Relaxed structures: BaTiS4

In BaTiS4, one Ti atom in 8 was replaced by Zr or Nb. All runs used one cell of 48 atoms, in which the atoms and the lattice relaxed.

Zr substituting for Ti in BaTiS4 (C2/c), 1 in 8, relaxed in HSE06:
{"group": "C2", "cell": {"a": 13.923, "b": 16.956, "c": 12.801, "beta": 116.59}, "sites": [["Ba", "2a", 0, 0.8649, 0], ["Ba", "2b", 0, 0.3709, 0.5], ["Ba", "4c", 0.1264, 0.002, 0.376], ["Ba", "4c", 0.1296, 0.5057, 0.8756], ["Ba", "4c", 0.2491, 0.8713, 0.7496], ["S", "4c", 0.0058, 0.3563, 0.2407], ["S", "4c", 0.0066, 0.8495, 0.739], ["S", "4c", 0.0337, 0.1389, 0.8193], ["S", "4c", 0.0423, 0.6301, 0.3329], ["S", "4c", 0.083, 0.7429, 0.5425], ["S", "4c", 0.0832, 0.251, 0.0388], ["S", "4c", 0.1178, 0.0229, 0.6339], ["S", "4c", 0.1207, 0.5248, 0.1321], ["S", "4c", 0.1315, 0.5232, 0.6143], ["S", "4c", 0.1348, 0.0144, 0.1232], ["S", "4c", 0.1665, 0.2439, 0.7057], ["S", "4c", 0.1677, 0.743, 0.2094], ["S", "4c", 0.1993, 0.1311, 0.9113], ["S", "4c", 0.2083, 0.6295, 0.4172], ["S", "4c", 0.2417, 0.8512, 0.01], ["S", "4c", 0.243, 0.3494, 0.5079], ["Ti", "2b", 0, 0.6026, 0.5], ["Ti", "4c", 0.1243, 0.2751, 0.8714], ["Ti", "4c", 0.1251, 0.7703, 0.376], ["Ti", "4c", 0.2486, 0.1029, 0.7491], ["Zr", "2a", 0, 0.1027, 0]]}

Zr substituting for Ti in BaTiS4 (C2/c), 1 in 8, relaxed in PBEsol:
{"group": "C2", "cell": {"a": 13.693, "b": 16.786, "c": 12.577, "beta": 116.42}, "sites": [["Ba", "2a", 0, 0.8641, 0], ["Ba", "2b", 0, 0.3698, 0.5], ["Ba", "4c", 0.1264, 0.0026, 0.3763], ["Ba", "4c", 0.1301, 0.5074, 0.8762], ["Ba", "4c", 0.2491, 0.8701, 0.7499], ["S", "4c", 0.0085, 0.3597, 0.242], ["S", "4c", 0.0088, 0.8513, 0.7408], ["S", "4c", 0.0287, 0.1412, 0.8152], ["S", "4c", 0.041, 0.63, 0.3311], ["S", "4c", 0.0846, 0.7423, 0.5443], ["S", "4c", 0.0849, 0.2515, 0.0395], ["S", "4c", 0.1149, 0.0201, 0.6325], ["S", "4c", 0.1186, 0.5226, 0.13], ["S", "4c", 0.1339, 0.5207, 0.6158], ["S", "4c", 0.136, 0.0121, 0.125], ["S", "4c", 0.1644, 0.2429, 0.7033], ["S", "4c", 0.1665, 0.7422, 0.2075], ["S", "4c", 0.197, 0.1309, 0.9116], ["S", "4c", 0.2101, 0.6294, 0.4187], ["S", "4c", 0.2396, 0.8539, 0.0083], ["S", "4c", 0.2403, 0.3512, 0.5061], ["Ti", "2b", 0, 0.6011, 0.5], ["Ti", "4c", 0.124, 0.2772, 0.8702], ["Ti", "4c", 0.1254, 0.7711, 0.3759], ["Ti", "4c", 0.2477, 0.1013, 0.7493], ["Zr", "2a", 0, 0.1021, 0]]}

Zr substituting for Ti in BaTiS4 (C2/c), 1 in 8, relaxed in r2SCAN:
{"group": "C2", "cell": {"a": 13.985, "b": 16.942, "c": 12.81, "beta": 116.69}, "sites": [["Ba", "2a", 0, 0.8637, 0], ["Ba", "2b", 0, 0.3696, 0.5], ["Ba", "4c", 0.1263, 0.0032, 0.3761], ["Ba", "4c", 0.1297, 0.5073, 0.876], ["Ba", "4c", 0.2491, 0.87, 0.7495], ["S", "4c", 0.0066, 0.3573, 0.2409], ["S", "4c", 0.0074, 0.85, 0.7395], ["S", "4c", 0.0332, 0.1383, 0.8187], ["S", "4c", 0.0424, 0.629, 0.3328], ["S", "4c", 0.083, 0.7439, 0.5426], ["S", "4c", 0.0833, 0.252, 0.0389], ["S", "4c", 0.117, 0.0222, 0.6336], ["S", "4c", 0.1198, 0.5242, 0.1318], ["S", "4c", 0.1323, 0.5226, 0.6146], ["S", "4c", 0.1353, 0.0139, 0.1231], ["S", "4c", 0.1663, 0.2449, 0.7056], ["S", "4c", 0.1678, 0.744, 0.2093], ["S", "4c", 0.1988, 0.1298, 0.9111], ["S", "4c", 0.2083, 0.6283, 0.4173], ["S", "4c", 0.2411, 0.8518, 0.0096], ["S", "4c", 0.2421, 0.3498, 0.5076], ["Ti", "2b", 0, 0.6022, 0.5], ["Ti", "4c", 0.1241, 0.2757, 0.8712], ["Ti", "4c", 0.1251, 0.7705, 0.376], ["Ti", "4c", 0.2484, 0.1025, 0.7491], ["Zr", "2a", 0, 0.1025, 0]]}

Nb substituting for Ti in BaTiS4 (C2/c), 1 in 8, spin-polarized, relaxed in HSE06:
{"group": "C2", "cell": {"a": 13.921, "b": 16.911, "c": 12.774, "beta": 116.67}, "sites": [["Ba", "2a", 0, 0.8672, 0], ["Ba", "2b", 0, 0.3707, 0.5], ["Ba", "4c", 0.1247, 0.0038, 0.3739], ["Ba", "4c", 0.1264, 0.5053, 0.8757], ["Ba", "4c", 0.2489, 0.871, 0.7485], ["Nb", "2a", 0, 0.1035, 0], ["S", "4c", 0.0063, 0.3528, 0.2406], ["S", "4c", 0.007, 0.8504, 0.7401], ["S", "4c", 0.0415, 0.1331, 0.8324], ["S", "4c", 0.0424, 0.6306, 0.333], ["S", "4c", 0.0831, 0.7436, 0.5426], ["S", "4c", 0.0832, 0.2474, 0.041], ["S", "4c", 0.1175, 0.0239, 0.6352], ["S", "4c", 0.1187, 0.5234, 0.1343], ["S", "4c", 0.1317, 0.5235, 0.6157], ["S", "4c", 0.1332, 0.0174, 0.1196], ["S", "4c", 0.1663, 0.2439, 0.7063], ["S", "4c", 0.1676, 0.7439, 0.2088], ["S", "4c", 0.2084, 0.1323, 0.9172], ["S", "4c", 0.2085, 0.6305, 0.4175], ["S", "4c", 0.2427, 0.852, 0.0087], ["S", "4c", 0.2434, 0.3513, 0.5088], ["Ti", "2b", 0, 0.603, 0.5], ["Ti", "4c", 0.1252, 0.7713, 0.3757], ["Ti", "4c", 0.1259, 0.2734, 0.8736], ["Ti", "4c", 0.25, 0.1031, 0.7501]]}

Nb substituting for Ti in BaTiS4 (C2/c), 1 in 8, spin-polarized, relaxed in PBEsol:
{"group": "C2", "cell": {"a": 13.751, "b": 16.715, "c": 12.519, "beta": 116.62}, "sites": [["Ba", "2a", 0, 0.8645, 0], ["Ba", "2b", 0, 0.37, 0.5], ["Ba", "4c", 0.1227, 0.5059, 0.8761], ["Ba", "4c", 0.1238, 0.0063, 0.3737], ["Ba", "4c", 0.2487, 0.8699, 0.7483], ["Nb", "2a", 0, 0.1001, 0], ["S", "4c", 0.0091, 0.8537, 0.7425], ["S", "4c", 0.0093, 0.3533, 0.242], ["S", "4c", 0.0411, 0.6315, 0.3312], ["S", "4c", 0.0417, 0.1313, 0.8335], ["S", "4c", 0.0844, 0.7438, 0.5446], ["S", "4c", 0.0846, 0.2456, 0.0434], ["S", "4c", 0.1153, 0.0223, 0.6335], ["S", "4c", 0.1156, 0.5202, 0.1333], ["S", "4c", 0.1341, 0.5218, 0.6183], ["S", "4c", 0.137, 0.0149, 0.1172], ["S", "4c", 0.1642, 0.2433, 0.7036], ["S", "4c", 0.1669, 0.7444, 0.2076], ["S", "4c", 0.2099, 0.6317, 0.4198], ["S", "4c", 0.2136, 0.133, 0.9207], ["S", "4c", 0.241, 0.8547, 0.0066], ["S", "4c", 0.2412, 0.355, 0.5079], ["Ti", "2b", 0, 0.6021, 0.5], ["Ti", "4c", 0.1253, 0.7736, 0.3758], ["Ti", "4c", 0.1268, 0.2737, 0.8741], ["Ti", "4c", 0.2489, 0.602, 0.2493]]}

Nb substituting for Ti in BaTiS4 (C2/c), 1 in 8, spin-polarized, relaxed in r2SCAN:
{"group": "C2", "cell": {"a": 14.006, "b": 16.898, "c": 12.761, "beta": 116.8}, "sites": [["Ba", "2a", 0, 0.8651, 0], ["Ba", "2b", 0, 0.3698, 0.5], ["Ba", "4c", 0.1243, 0.0057, 0.3737], ["Ba", "4c", 0.1247, 0.5062, 0.876], ["Ba", "4c", 0.2489, 0.8698, 0.7484], ["Nb", "2a", 0, 0.1021, 0], ["S", "4c", 0.0072, 0.3525, 0.2411], ["S", "4c", 0.0076, 0.8514, 0.7408], ["S", "4c", 0.0425, 0.1309, 0.8342], ["S", "4c", 0.0425, 0.6299, 0.3328], ["S", "4c", 0.0829, 0.7449, 0.5428], ["S", "4c", 0.0831, 0.2478, 0.0417], ["S", "4c", 0.1168, 0.0236, 0.6349], ["S", "4c", 0.1176, 0.5224, 0.1344], ["S", "4c", 0.1324, 0.5233, 0.6164], ["S", "4c", 0.1345, 0.0165, 0.1177], ["S", "4c", 0.1662, 0.2448, 0.7059], ["S", "4c", 0.1679, 0.7452, 0.2087], ["S", "4c", 0.2084, 0.6298, 0.4178], ["S", "4c", 0.2105, 0.1317, 0.9186], ["S", "4c", 0.2424, 0.8527, 0.0081], ["S", "4c", 0.2428, 0.3526, 0.5089], ["Ti", "2b", 0, 0.6029, 0.5], ["Ti", "4c", 0.1252, 0.7722, 0.3756], ["Ti", "4c", 0.1262, 0.2733, 0.8741], ["Ti", "4c", 0.2496, 0.6028, 0.2495]]}
